Relaxed structures: Ba2HoTaO6

In Ba2HoTaO6, one Ta atom in 4 was replaced by V, Zr or Sn. All runs used one cell of 40 atoms, in which the atoms and the lattice relaxed.

V substituting for Ta in Ba2HoTaO6 (Fm-3m), 1 in 4, spin-polarized, relaxed in PBEsol (our DFT code):
{"group": "Pm-3m", "cell": {"a": 8.352}, "sites": [["Ba", "8g", 0.2534, 0.2534, 0.2534], ["Ho", "1a", 0, 0, 0], ["Ho", "3c", 0, 0.5, 0.5], ["O", "6e", 0, 0, 0.2638], ["O", "6f", 0.2712, 0.5, 0.5], ["O", "12h", 0, 0.238, 0.5], ["Ta", "3d", 0, 0, 0.5], ["V", "1b", 0.5, 0.5, 0.5]]}

V substituting for Ta in Ba2HoTaO6 (Fm-3m), 1 in 4, spin-polarized, relaxed in r2SCAN (VASP):
{"group": "Pm-3m", "cell": {"a": 8.406}, "sites": [["Ba", "8g", 0.253, 0.253, 0.253], ["Ho", "1a", 0, 0, 0], ["Ho", "3c", 0, 0.5, 0.5], ["O", "6e", 0, 0, 0.2642], ["O", "6f", 0.2722, 0.5, 0.5], ["O", "12h", 0, 0.2373, 0.5], ["Ta", "3d", 0, 0, 0.5], ["V", "1b", 0.5, 0.5, 0.5]]}
